Relaxed structures: SiGe

In SiGe, one Si atom in 12 (site 3 of 6) was replaced by B, Mg or Al. All runs used one cell of 24 atoms, in which the atoms and the lattice relaxed.

SiGe (P1), relaxed in PBE (GPAW):
24
Lattice="-2.2936 -3.9695 6.4844 2.2928 -3.969 -6.4843 10.2967 1.9857 -0.0082" pbc="T T T"
Si 6.873 -3.968 -4.828
Ge 10.281 -1.984 -4.848
Si 2.289 -3.969 -4.054
Si 9.124 -3.969 -4.062
Si 5.758 -1.983 -4.048
Ge 9.175 -3.968 -1.651
Si 5.717 -1.983 -1.664
Ge 9.176 0.001 -1.651
Ge 2.27 -3.969 -1.628
Si 1.145 -5.954 -0.81
Ge 4.607 -3.968 -0.797
Si 1.145 -1.985 -0.81
Ge 7.981 -1.984 -0.833
Ge 4.608 0.001 -0.797
Ge 1.153 -5.954 1.622
Ge 1.153 -1.985 1.622
Ge 7.988 -1.984 1.636
Si 4.58 -3.968 1.656
Si -0.004 -3.97 2.43
Si 6.831 -3.969 2.422
Si 3.464 -1.984 2.436
Si 3.424 -1.983 4.821
Ge -0.023 -3.97 4.856
Ge 5.687 -1.984 5.651

B substituting for Si (site 3 of 6) in SiGe (P1), 1 in 12, relaxed in PBE (GPAW):
24
Lattice="-2.2591 -3.9201 6.4017 2.2529 -3.8964 -6.3895 10.203 1.9622 0.0144" pbc="T T T"
B 6.79 -3.898 -4.725
Ge 10.128 -1.992 -4.735
Si 8.754 -3.896 -4.08
Si 5.799 -2.126 -4.055
Si 2.227 -3.916 -4.004
Ge 9.076 -3.902 -1.671
Si 5.639 -1.925 -1.652
Ge 2.26 -3.909 -1.595
Ge 9.096 0.008 -1.606
Si 1.107 -5.868 -0.81
Ge 7.862 -5.838 -0.792
Ge 4.58 -3.901 -0.759
Ge 7.871 -1.954 -0.789
Si 1.134 -1.941 -0.788
Ge 4.579 0.008 -0.547
Ge 1.181 -5.89 1.613
Ge 1.226 -1.937 1.625
Si 4.508 -3.907 1.671
Ge 7.92 -1.9 1.678
Si 3.56 -1.767 2.347
Si 0.047 -3.897 2.422
Si 6.755 -3.897 2.388
Si 3.383 -1.986 4.742
Ge 0.057 -3.918 4.838

Mg substituting for Si (site 3 of 6) in SiGe (P1), 1 in 12, relaxed in PBE (GPAW):
24
Lattice="-2.2967 -3.9907 6.4928 2.2831 -3.9916 -6.4982 10.4584 2.013 0.0546" pbc="T T T"
Ge 10.476 -1.961 -4.798
Mg 6.966 -4 -4.732
Si 2.332 -3.967 -4.064
Si 9.38 -3.942 -3.974
Si 5.727 -1.826 -3.983
Ge 2.299 -3.994 -1.627
Ge 9.364 -3.972 -1.58
Si 5.814 -1.984 -1.633
Ge 9.309 0.012 -1.606
Ge 4.614 0.003 -0.88
Si 1.174 -5.987 -0.779
Ge 4.661 -3.985 -0.793
Si 1.145 -2.001 -0.825
Ge 8.1 -1.986 -0.795
Ge 1.117 -2.035 1.625
Ge 1.19 -5.956 1.652
Si 4.681 -3.984 1.678
Ge 8.101 -1.974 1.683
Si -0.078 -4.019 2.39
Si 6.952 -3.975 2.465
Si 3.384 -2.158 2.49
Ge -0.022 -3.993 4.819
Si 3.519 -1.995 4.855
Ge 5.822 -1.972 5.701

Al substituting for Si (site 3 of 6) in SiGe (P1), 1 in 12, relaxed in PBE (GPAW):
24
Lattice="-2.2842 -3.9904 6.4735 2.28 -3.993 -6.4767 10.3606 2.0013 0.0326" pbc="T T T"
Al 6.9 -3.991 -4.772
Ge 10.359 -1.986 -4.795
Si 2.307 -3.98 -4.054
Si 9.212 -3.98 -4.017
Si 5.757 -1.952 -4.028
Si 5.739 -1.977 -1.655
Ge 2.287 -3.992 -1.616
Ge 9.256 -3.985 -1.602
Ge 9.225 0.003 -1.614
Si 1.159 -5.989 -0.79
Ge 4.634 -3.987 -0.785
Si 1.144 -1.996 -0.813
Ge 8.011 -1.994 -0.813
Ge 4.613 0 -0.798
Ge 1.186 -5.968 1.647
Ge 1.152 -2.016 1.634
Si 4.598 -3.99 1.684
Ge 8.039 -1.994 1.67
Si -0.033 -4.006 2.403
Si 6.866 -3.989 2.436
Si 3.455 -2.037 2.439
Ge 0.002 -3.991 4.837
Si 3.456 -2.007 4.822
Ge 5.733 -1.986 5.665
